Relaxed structures: CaNb2O6

One point defect at a time was put into CaNb2O6: O vacancy (site 1 of 3); Ca vacancy. The perfect cell has 36 atoms. Its lattice was held, and the atoms relaxed.

CaNb2O6 (C2/m), relaxed in PBEsol:
{"group": "C2/m", "cell": {"a": 9.959, "b": 3.807, "c": 7.205, "beta": 116.09}, "sites": [["Ca", "2a", 0, 0, 0], ["Nb", "4i", 0.1795, 0, 0.6289], ["O", "4i", 0.0177, 0, 0.6887], ["O", "4i", 0.1613, 0.5, 0.1196], ["O", "4i", 0.2004, 0.5, 0.5672]]}

A neutral O vacancy (site 1 of 3) in CaNb2O6 (C2/m), 36-atom cell, relaxed in PBEsol:
35
Lattice="0 7.6135 0 3.1577 3.8068 -6.4767 -9.959 0 0.0166" pbc="T T T"
Ca -6.713 3.807 -6.406
O -0.619 3.807 -5.721
O -5.554 5.781 -5.7
O -0.642 7.614 -5.696
O -5.554 9.446 -5.7
O 2.003 7.614 -4.485
O 2 3.807 -4.43
O -2.956 5.688 -4.441
O -2.956 9.539 -4.441
Nb 0.188 3.807 -4.09
Nb -4.76 5.714 -4.073
Nb 0.198 7.614 -4.082
Nb -4.76 9.513 -4.073
O -5.217 3.807 -3.825
O -0.182 5.708 -3.655
O -0.182 9.519 -3.655
O -5.159 7.614 -3.623
O -6.559 1.917 -2.754
O -6.559 5.696 -2.754
O -1.634 7.614 -2.817
O -1.52 3.807 -2.726
Nb -1.999 1.898 -2.381
Nb -6.981 3.807 -2.42
Nb -1.999 5.716 -2.381
Nb -7 7.614 -2.405
O -3.804 1.964 -2.005
O -3.804 5.65 -2.005
O -8.808 7.614 -2.027
O -1.197 1.864 -0.762
O -1.197 5.749 -0.762
O -6.257 7.614 -0.756
O -6.511 3.807 -0.666
Ca -5.052 1.924 -0.024
Ca 0.015 3.807 -0.037
Ca -5.052 5.69 -0.024

A neutral O vacancy (site 1 of 3) in CaNb2O6 (C2/m), 36-atom cell, relaxed in r2SCAN:
35
Lattice="0 7.6327 0 3.1561 3.8164 -6.5038 -9.9927 0 -0.0022" pbc="T T T"
Ca -6.758 3.816 -6.454
O -0.617 3.816 -5.751
O -5.581 5.79 -5.736
O -0.638 7.633 -5.725
O -5.581 9.475 -5.736
O -2.984 5.708 -4.471
O 1.996 7.633 -4.505
O -2.984 9.558 -4.471
O 1.993 3.816 -4.448
Nb 0.183 3.816 -4.119
Nb -4.787 5.728 -4.112
Nb 0.193 7.633 -4.113
Nb -4.787 9.537 -4.112
O -5.231 3.816 -3.859
O -0.19 5.724 -3.681
O -5.185 7.633 -3.656
O -0.19 9.542 -3.681
O -6.589 1.919 -2.778
O -6.589 5.714 -2.778
O -1.644 7.633 -2.827
O -1.54 3.816 -2.75
Nb -2.014 1.902 -2.39
Nb -7.016 3.816 -2.433
Nb -2.014 5.73 -2.39
Nb -7.026 7.633 -2.416
O -3.816 1.967 -2.02
O -3.816 5.666 -2.02
O -8.833 7.633 -2.049
O -1.211 1.876 -0.773
O -1.211 5.757 -0.773
O -6.284 7.633 -0.77
O -6.519 3.816 -0.685
Ca -5.065 1.929 -0.031
Ca -9.974 3.816 -0.037
Ca -5.065 5.704 -0.031

A neutral Ca vacancy in CaNb2O6 (C2/m), 36-atom cell, spin-polarized, relaxed in PBEsol:
{"group": "C2/m", "cell": {"a": 14.411, "b": 7.614, "c": 9.959, "beta": 116.09}, "sites": [["Ca", "2b", 0, 0.5, 0], ["Ca", "4h", 0, 0.2516, 0.5], ["Nb", "4i", 0.1858, 0, 0.8153], ["Nb", "4i", 0.1893, 0.5, 0.8203], ["Nb", "8j", 0.1828, 0.2488, 0.3208], ["O", "4i", 0.058, 0, 0.6591], ["O", "4i", 0.0636, 0.5, 0.659], ["O", "4i", 0.1568, 0.5, 0.9807], ["O", "4i", 0.1616, 0, 0.9809], ["O", "4i", 0.2095, 0, 0.2929], ["O", "4i", 0.2188, 0.5, 0.3041], ["O", "8j", 0.0562, 0.2797, 0.1756], ["O", "8j", 0.1569, 0.2441, 0.4874], ["O", "8j", 0.2188, 0.25, 0.7991]]}

A neutral Ca vacancy in CaNb2O6 (C2/m), 36-atom cell, spin-polarized, relaxed in r2SCAN:
{"group": "C2/m", "cell": {"a": 14.458, "b": 7.633, "c": 9.993, "beta": 115.87}, "sites": [["Ca", "2b", 0, 0.5, 0], ["Ca", "4h", 0, 0.2526, 0.5], ["Nb", "4i", 0.1863, 0, 0.8016], ["Nb", "4i", 0.1889, 0.5, 0.8076], ["Nb", "8j", 0.1771, 0.2502, 0.3195], ["O", "4i", 0.0567, 0, 0.6597], ["O", "4i", 0.061, 0.5, 0.6593], ["O", "4i", 0.166, 0.5, 0.9797], ["O", "4i", 0.1689, 0, 0.9799], ["O", "4i", 0.2077, 0, 0.2927], ["O", "4i", 0.2188, 0.5, 0.3051], ["O", "8j", 0.0525, 0.2791, 0.1755], ["O", "8j", 0.1557, 0.2486, 0.4873], ["O", "8j", 0.2182, 0.2499, 0.7931]]}
